Relaxed structures: TaTiN

In TaTiN, every Ti atom was replaced by V, Ru or W. Each began in the structure of TaTiN, and the atoms and the lattice relaxed within its symmetry.

TaTiN (P4/nmm), relaxed in r2SCAN (VASP):
{"group": "P4/nmm", "origin": 2, "cell": {"a": 3.065, "c": 8.077}, "sites": [["N", "2c", 0.25, 0.25, 0.1198], ["Ta", "2c", 0.25, 0.25, 0.8368], ["Ti", "2c", 0.25, 0.25, 0.3999]]}

TaTiN (P4/nmm), relaxed in PBEsol (VASP):
{"group": "P4/nmm", "origin": 2, "cell": {"a": 3.069, "c": 7.859}, "sites": [["N", "2c", 0.25, 0.25, 0.1246], ["Ta", "2c", 0.25, 0.25, 0.8398], ["Ti", "2c", 0.25, 0.25, 0.4018]]}

TaTiN (P4/nmm), relaxed in OFR2 (VASP):
{"group": "P4/nmm", "origin": 2, "cell": {"a": 3.059, "c": 8.023}, "sites": [["N", "2c", 0.25, 0.25, 0.1198], ["Ta", "2c", 0.25, 0.25, 0.8368], ["Ti", "2c", 0.25, 0.25, 0.4]]}

TaVN (P4/nmm), relaxed in r2SCAN (VASP):
{"group": "P4/nmm", "origin": 2, "cell": {"a": 3.052, "c": 7.461}, "sites": [["N", "2c", 0.25, 0.25, 0.1325], ["Ta", "2c", 0.25, 0.25, 0.8234], ["V", "2c", 0.25, 0.25, 0.416]]}

TaVN (P4/nmm), relaxed in OFR2 (VASP):
{"group": "P4/nmm", "origin": 2, "cell": {"a": 3.049, "c": 7.405}, "sites": [["N", "2c", 0.25, 0.25, 0.133], ["Ta", "2c", 0.25, 0.25, 0.8245], ["V", "2c", 0.25, 0.25, 0.4162]]}

TaRuN (P4/nmm), relaxed in OFR2 (VASP):
{"group": "P4/nmm", "origin": 2, "cell": {"a": 3.003, "c": 7.911}, "sites": [["N", "2c", 0.25, 0.25, 0.1173], ["Ru", "2c", 0.25, 0.25, 0.3852], ["Ta", "2c", 0.25, 0.25, 0.8333]]}

TaWN (P4/nmm), relaxed in OFR2 (VASP):
{"group": "P4/nmm", "origin": 2, "cell": {"a": 3.078, "c": 7.835}, "sites": [["N", "2c", 0.25, 0.25, 0.1219], ["Ta", "2c", 0.25, 0.25, 0.8343], ["W", "2c", 0.25, 0.25, 0.401]]}
